Crystal record: NbZn2 (I4/mmm)

NbZn2 was derived from NbPd2 (Immm) by replacing Pd by Zn.

Our DFT code relaxed the cell in r2SCAN, with our DFT code's soft PAW datasets, plane waves to 500 eV, Gaussian smearing of 0.1 eV. That geometry also served for RPA@r2SCAN (VASP). A copy was also relaxed with the hybrid HSE06 (our DFT code) and PBEsol (our DFT code).

Computing times, on virtual CPUs of a shared AMD EPYC server
Method | k-points | One run
r2SCAN (our DFT code) | 13×13×13 | 34 s on 1 CPU
r2SCAN (VASP) | 13×13×13 | not given
PBEsol (our DFT code) | 13×13×13 | 29 s on 1 CPU
r2SCAN+rVV10 (our DFT code) | 13×13×13 | 24 s on 1 CPU
TM (VASP) | 13×13×13 | not given
HSE06 (our DFT code) | 11×11×11 | 24 s on 6 CPUs
HSE03 (our DFT code) | 11×11×11 | 22 s on 6 CPUs
RPA@r2SCAN (VASP) | n/a | not given
One run is the wall time to compute the 3-atom cell from scratch, at fixed geometry with those k-points, plus any analysis of its bands, orbitals and charges, which differs between methods. The RPA's time for a cell covers about twenty starts of its program, on the primitive cell and several k-meshes, which count as one run.

The cell's proportions changed by 84% as it relaxed. The RPA's numerical error is about 5 meV per atom in a crystal with a clear gap and 15 in one without, or at times three times that, so it doesn't resolve smaller differences. HSE06 tends to make a metal's bands too wide and its moments too large, so a GGA is often nearer to measurement. The density of states is a broadened average over interpolated bands, and can be 20% or more from the value at the Fermi level itself.

The crystal is tetragonal (I4/mmm). Its primitive cell in POSCAR format:
NbZn2
1.0
-2.8636 0 0
0 2.8637 0
1.4318 -1.4318 -5.534
Nb Zn
1 2
Direct
0 0 0
0.676 0.676 0.3519
0.324 0.324 0.6481

Property | Method and value
Formation energy (eV/atom) | r2SCAN gives −0.131, HSE06 gives −0.125, PBEsol gives −0.104, RPA@r2SCAN gives −0.108
Volume per atom (Å³) | r2SCAN gives 15.13, HSE06 gives 15.41, PBEsol gives 14.83
Bulk modulus (GPa) | HSE06 gives 126, PBEsol gives 140
Density of states at E_F (states/eV per atom) | r2SCAN gives 0.28, HSE06 gives 0.26, PBEsol gives 0.30
Shear modulus (GPa) | HSE06 gives 68, PBEsol gives 66
Debye temperature from elasticity (K) | HSE06 gives 388, PBEsol gives 381

It has no band gap in r2SCAN, and the states at the Fermi level are mainly Nb d. It has none in HSE06 or HSE03 either. The machine-learned potential SevenNet-l3i5 has no result, as it relaxes the crystal to another structure.

At 0 K, r2SCAN finds no imaginary vibration at the zone centre.